Relaxed structures: AgGa2

In AgGa2, every Ag atom was replaced by Co, Zn or Au. Each began in the structure of AgGa2, and the atoms and the lattice relaxed within its symmetry.

ZnGa2 (P4/mmm), relaxed in PBE (GPAW) (doubtful):
{"group": "P4/mmm", "cell": {"a": 2.937, "c": 6.356}, "sites": [["Ga", "2h", 0.5, 0.5, 0.2941], ["Zn", "1a", 0, 0, 0]]}

AuGa2 (P4/mmm), relaxed in PBE (GPAW):
{"group": "P4/mmm", "cell": {"a": 3.155, "c": 5.865}, "sites": [["Au", "1a", 0, 0, 0], ["Ga", "2h", 0.5, 0.5, 0.2827]]}

CoGa2 (P4/mmm), held on the lattice of AgGa2, spin-polarized, relaxed in PBE (GPAW):
{"group": "P4/mmm", "cell": {"a": 3.02, "c": 6.215}, "sites": [["Co", "1a", 0, 0, 0], ["Ga", "2h", 0.5, 0.5, 0.2438]]}
